Relaxed structures: AlNb2Mo3

In AlNb2Mo3, a fraction x of the Mo atoms was replaced by W. Every composition used one cell of 12 atoms with 6 of these sites, and the atoms and the lattice relaxed.

AlNb2Mo3 (P2/m), relaxed in PBEsol (our DFT code):
{"group": "P2/m", "cell": {"a": 4.383, "b": 3.269, "c": 7.003, "beta": 108.19}, "sites": [["Al", "1a", 0, 0, 0], ["Mo", "1e", 0.5, 0.5, 0], ["Mo", "2n", 0.1683, 0.5, 0.3363], ["Nb", "2m", 0.3386, 0, 0.6777]]}

AlNb2Mo3 (P2/m), relaxed in SG4 (VASP):
{"group": "P2/m", "cell": {"a": 4.386, "b": 3.271, "c": 7.002, "beta": 108.2}, "sites": [["Al", "1a", 0, 0, 0], ["Mo", "1e", 0.5, 0.5, 0], ["Mo", "2n", 0.1683, 0.5, 0.3362], ["Nb", "2m", 0.3385, 0, 0.6775]]}

AlNb2Mo3 (P2/m), relaxed in r2SCAN (our DFT code):
{"group": "P2/m", "cell": {"a": 4.412, "b": 3.297, "c": 7.046, "beta": 108.18}, "sites": [["Al", "1a", 0, 0, 0], ["Mo", "1e", 0.5, 0.5, 0], ["Mo", "2n", 0.168, 0.5, 0.3354], ["Nb", "2m", 0.3389, 0, 0.6784]]}

AlNb2Mo3 (P2/m), relaxed in HSEsol (our DFT code):
{"group": "P2/m", "cell": {"a": 4.365, "b": 3.261, "c": 6.983, "beta": 108.15}, "sites": [["Al", "1a", 0, 0, 0], ["Mo", "1e", 0.5, 0.5, 0], ["Mo", "2n", 0.1681, 0.5, 0.3358], ["Nb", "2m", 0.3391, 0, 0.6788]]}

AlNb2Mo3 (P2/m), relaxed in HSE06 (our DFT code):
{"group": "P2/m", "cell": {"a": 4.394, "b": 3.282, "c": 7.025, "beta": 108.18}, "sites": [["Al", "1a", 0, 0, 0], ["Mo", "1e", 0.5, 0.5, 0], ["Mo", "2n", 0.1679, 0.5, 0.3355], ["Nb", "2m", 0.3392, 0, 0.6788]]}

AlNb2Mo2W (Cm), relaxed in PBEsol (our DFT code):
{"group": "Cm", "cell": {"a": 8.776, "b": 6.557, "c": 7.012, "beta": 108.37}, "sites": [["Al", "4b", 0.25, 0.245, 0.0013], ["Mo", "2a", 0.0021, 0.5, 0.9988], ["Mo", "2a", 0.1649, 0, 0.6637], ["Mo", "2a", 0.3336, 0.5, 0.3356], ["Mo", "2a", 0.3345, 0, 0.337], ["Nb", "4b", 0.0804, 0.2508, 0.322], ["Nb", "4b", 0.4197, 0.2486, 0.6768], ["W", "2a", 0.1684, 0.5, 0.6664], ["W", "2a", 0.4963, 0.5, 0.9983]]}

AlNb2Mo2W (Cm), relaxed in r2SCAN (our DFT code):
{"group": "Cm", "cell": {"a": 8.833, "b": 6.608, "c": 7.056, "beta": 108.41}, "sites": [["Al", "4b", 0.25, 0.2436, 0.0012], ["Mo", "2a", 0.0027, 0.5, 0.9988], ["Mo", "2a", 0.165, 0, 0.6644], ["Mo", "2a", 0.3331, 0.5, 0.3346], ["Mo", "2a", 0.3345, 0, 0.3365], ["Nb", "4b", 0.0802, 0.2507, 0.3214], ["Nb", "4b", 0.4199, 0.2485, 0.6774], ["W", "2a", 0.169, 0.5, 0.6678], ["W", "2a", 0.4955, 0.5, 0.998]]}

AlNb2Mo2W (Cm), relaxed in HSEsol (our DFT code):
{"group": "Cm", "cell": {"a": 8.748, "b": 6.54, "c": 6.994, "beta": 108.35}, "sites": [["Al", "4b", 0.2502, 0.2424, 0.0021], ["Mo", "2a", 0.0029, 0.5, 0.9982], ["Mo", "2a", 0.1647, 0, 0.6643], ["Mo", "2a", 0.3331, 0.5, 0.3352], ["Mo", "2a", 0.335, 0, 0.3376], ["Nb", "4b", 0.0801, 0.2507, 0.3208], ["Nb", "4b", 0.4198, 0.248, 0.6771], ["W", "2a", 0.1694, 0.5, 0.668], ["W", "2a", 0.4948, 0.5, 0.9968]]}

AlNb2MoW2 (C2/m), relaxed in SG4 (VASP):
{"group": "C2/m", "cell": {"a": 8.796, "b": 6.58, "c": 7.01, "beta": 108.32}, "sites": [["Al", "4e", 0.25, 0.25, 0], ["Mo", "4i", 0.1676, 0.5, 0.6658], ["Nb", "8j", 0.0809, 0.2506, 0.3233], ["W", "2a", 0, 0, 0], ["W", "2b", 0, 0.5, 0], ["W", "4i", 0.1648, 0, 0.6648]]}

AlNb2MoW2 (C2/m), relaxed in r2SCAN (our DFT code):
{"group": "C2/m", "cell": {"a": 8.848, "b": 6.624, "c": 7.044, "beta": 108.29}, "sites": [["Al", "4e", 0.25, 0.25, 0], ["Mo", "4i", 0.1678, 0.5, 0.6666], ["Nb", "8j", 0.0808, 0.2506, 0.3224], ["W", "2a", 0, 0, 0], ["W", "2b", 0, 0.5, 0], ["W", "4i", 0.1647, 0, 0.6655]]}

AlNb2MoW2 (C2/m), relaxed in HSEsol (our DFT code):
{"group": "C2/m", "cell": {"a": 8.776, "b": 6.555, "c": 6.977, "beta": 108.04}, "sites": [["Al", "4e", 0.25, 0.25, 0], ["Mo", "4i", 0.1672, 0.5, 0.6662], ["Nb", "8j", 0.0814, 0.2507, 0.3224], ["W", "2a", 0, 0, 0], ["W", "2b", 0, 0.5, 0], ["W", "4i", 0.1637, 0, 0.6647]]}

AlNb2MoW2 (C2/m), relaxed in HSE06 (our DFT code):
{"group": "C2/m", "cell": {"a": 8.833, "b": 6.598, "c": 6.996, "beta": 107.58}, "sites": [["Al", "4e", 0.25, 0.25, 0], ["Mo", "4i", 0.1664, 0.5, 0.6667], ["Nb", "8j", 0.0825, 0.2508, 0.3225], ["W", "2a", 0, 0, 0], ["W", "2b", 0, 0.5, 0], ["W", "4i", 0.1627, 0, 0.6651]]}

Al2Nb4MoW5 (Cm), relaxed in r2SCAN (our DFT code):
{"group": "Cm", "cell": {"a": 8.849, "b": 6.629, "c": 7.052, "beta": 108.47}, "sites": [["Al", "4b", 0.2502, 0.2454, 0.0012], ["Mo", "2a", 0.3337, 0, 0.3354], ["Nb", "4b", 0.0801, 0.2499, 0.3218], ["Nb", "4b", 0.4197, 0.2493, 0.6773], ["W", "2a", 0.0023, 0.5, 0.999], ["W", "2a", 0.165, 0, 0.6649], ["W", "2a", 0.1688, 0.5, 0.6674], ["W", "2a", 0.3332, 0.5, 0.3345], ["W", "2a", 0.4969, 0.5, 0.9984]]}

Al2Nb4MoW5 (Cm), relaxed in HSEsol (our DFT code):
{"group": "Cm", "cell": {"a": 8.78, "b": 6.565, "c": 7.002, "beta": 108.62}, "sites": [["Al", "4b", 0.2503, 0.2453, 0.002], ["Mo", "2a", 0.3337, 0, 0.3361], ["Nb", "4b", 0.0797, 0.2498, 0.3213], ["Nb", "4b", 0.42, 0.249, 0.677], ["W", "2a", 0.002, 0.5, 0.9987], ["W", "2a", 0.165, 0, 0.6646], ["W", "2a", 0.1694, 0.5, 0.6672], ["W", "2a", 0.3331, 0.5, 0.3355], ["W", "2a", 0.4966, 0.5, 0.9975]]}

AlNb2W3 (P2/m), relaxed in PBEsol (our DFT code):
{"group": "P2/m", "cell": {"a": 4.398, "b": 3.295, "c": 7.005, "beta": 108.1}, "sites": [["Al", "1a", 0, 0, 0], ["Nb", "2m", 0.3379, 0, 0.6777], ["W", "1e", 0.5, 0.5, 0], ["W", "2n", 0.1686, 0.5, 0.3358]]}

AlNb2W3 (P2/m), relaxed in SG4 (VASP):
{"group": "P2/m", "cell": {"a": 4.404, "b": 3.296, "c": 7.008, "beta": 108.15}, "sites": [["Al", "1a", 0, 0, 0], ["Nb", "2m", 0.3379, 0, 0.6774], ["W", "1e", 0.5, 0.5, 0], ["W", "2n", 0.1684, 0.5, 0.3356]]}

AlNb2W3 (P2/m), relaxed in r2SCAN (our DFT code):
{"group": "P2/m", "cell": {"a": 4.428, "b": 3.317, "c": 7.04, "beta": 108.23}, "sites": [["Al", "1a", 0, 0, 0], ["Nb", "2m", 0.3386, 0, 0.678], ["W", "1e", 0.5, 0.5, 0], ["W", "2n", 0.1678, 0.5, 0.3349]]}

AlNb2W3 (P2/m), relaxed in HSEsol (our DFT code):
{"group": "P2/m", "cell": {"a": 4.393, "b": 3.287, "c": 6.986, "beta": 108.23}, "sites": [["Al", "1a", 0, 0, 0], ["Nb", "2m", 0.3389, 0, 0.6783], ["W", "1e", 0.5, 0.5, 0], ["W", "2n", 0.168, 0.5, 0.3356]]}

AlNb2W3 (P2/m), relaxed in HSE06 (our DFT code):
{"group": "P2/m", "cell": {"a": 4.419, "b": 3.31, "c": 7.023, "beta": 108.22}, "sites": [["Al", "1a", 0, 0, 0], ["Nb", "2m", 0.3388, 0, 0.6784], ["W", "1e", 0.5, 0.5, 0], ["W", "2n", 0.1679, 0.5, 0.3353]]}
